Orthorhombic KCaBr2I from first principles

This crystal was built from CsPbBr2I (Pmma; itself made from CsPbBr3 by substitution) by replacing Pb by Ca, then replacing Cs by K.

VASP relaxed the cell in PBE, with PBE PAW potentials (K_sv, Ca_sv, Br, I), a 450 eV cutoff, Gaussian smearing of 0.02 eV. That geometry also served for the hybrid HSE06@PBE (GPAW). A copy was also relaxed with the machine-learned potential MACE-MPA-0.

Computing times, on virtual CPUs of a shared server
Method | k-points | One run
PBE (VASP) | 3×5×3 | not given
HSE06@PBE (GPAW) | 2×3×2 | 2.6 min on 4 CPUs
MACE-MPA-0 | n/a | under 1 s on 1 CPU
One run is the wall time to compute the 10-atom cell from scratch, at fixed geometry with those k-points, plus any analysis of its bands, orbitals and charges, which differs between methods.

A machine-learned potential finds that this structure, once disturbed, distorts and gains at least 41 meV per atom. Spin-orbit coupling is left out of the properties listed below, though the crystal holds I. The formation energy's elemental references include the Br2 molecule and the I2 molecule.

The crystal is orthorhombic (Pmma). Its primitive cell in extended XYZ format, in Å:
10
Lattice="8.4274 0 0 0 5.6845 0 0 0 8.4881" pbc="T T T"
Br 6.321 0 1.706
Br 0 2.842 0
Br 4.214 2.842 0
Br 2.107 0 6.782
I 4.214 2.842 4.244
I 0 2.842 4.244
K 6.321 0 6.764
K 2.107 0 1.724
Ca 6.321 2.842 1.976
Ca 2.107 2.842 6.512

Ca has 4 Br at 2.86 to 2.89 and 2 I at 3.10 Å.

Property | PBE | HSE06@PBE | MACE-MPA-0
Band gap (eV) | 3.34 | 4.21 | n/a
Formation energy (eV/atom) | −1.863 | n/a | −1.926
Volume per atom (Å³) | 40.66 | n/a | 40.73
Harmonic-mean electron mass (m_e) | 0.378 | n/a | n/a
Highest TO phonon at Γ (cm⁻¹) | 196 | n/a | 191

In PBE the gap is nearly direct; the valence edge is mainly I p; the conduction edge is mainly Br s, K s and I s.

At 0 K, PBE finds it unstable, with imaginary vibration at the zone centre (down to 43i cm⁻¹).